Relaxed structures: GeBiSbTe4

One point defect at a time was put into GeBiSbTe4: Sb vacancy; Te vacancy (next to 3 Ge and 3 Sb). The perfect cell has 28 atoms. Its lattice was held, and the atoms relaxed.

A neutral Sb vacancy in GeBiSbTe4 (R3m), 28-atom cell, relaxed in rev-vdW-DF2 (VASP):
{"group": "R3m", "cell": {"a": 8.631, "c": 41.531}, "sites": [["Bi", "3a", 0, 0, 0.0806], ["Bi", "9b", 0.0012, 0.5006, 0.0713], ["Ge", "3a", 0, 0, 0.9197], ["Ge", "9b", 0.0021, 0.5011, 0.9303], ["Sb", "9b", 0.0024, 0.5012, 0.5038], ["Te", "3a", 0, 0, 0.2124], ["Te", "3a", 0, 0, 0.3606], ["Te", "3a", 0, 0, 0.6309], ["Te", "3a", 0, 0, 0.7896], ["Te", "9b", 0.0027, 0.5014, 0.6288], ["Te", "9b", 0.1678, 0.3357, 0.5451], ["Te", "9b", 0.171, 0.3419, 0.6968], ["Te", "9b", 0.1717, 0.3435, 0.1246]]}

A neutral Te vacancy (next to 3 Ge and 3 Sb) in GeBiSbTe4 (R3m), 28-atom cell, relaxed in rev-vdW-DF2 (VASP):
27
Lattice="8.6309 0 0 4.3155 -7.4746 0 -4.3155 2.4915 -13.8438" pbc="T T T"
Sb -0.015 2.337 -13.765
Te -0.015 -0.071 -12.149
Te 4.3 0.043 -12.075
Te 2.136 -3.694 -12.025
Te 6.464 -3.694 -12.025
Bi 4.3 -2.452 -9.957
Bi -2.107 1.24 -9.951
Bi 2.076 1.24 -9.951
Bi -0.015 -2.554 -9.769
Te 8.616 -5.053 -8.124
Te 4.3 -4.938 -8.147
Te 2.168 -1.216 -8.114
Te 6.433 -1.216 -8.114
Te 2.153 -3.722 -5.382
Te 6.448 -3.722 -5.382
Te -0.015 0.04 -5.344
Te 4.3 0.03 -5.309
Ge 4.3 -2.477 -3.974
Ge 8.616 -2.451 -3.959
Ge 6.407 -6.183 -3.903
Ge 10.825 -6.183 -3.903
Te 4.3 -4.895 -1.843
Te 2.133 -1.277 -1.821
Te 6.468 -1.277 -1.821
Sb 4.3 -7.36 -0.256
Sb 6.895 -3.824 -0.301
Sb 10.337 -3.824 -0.301
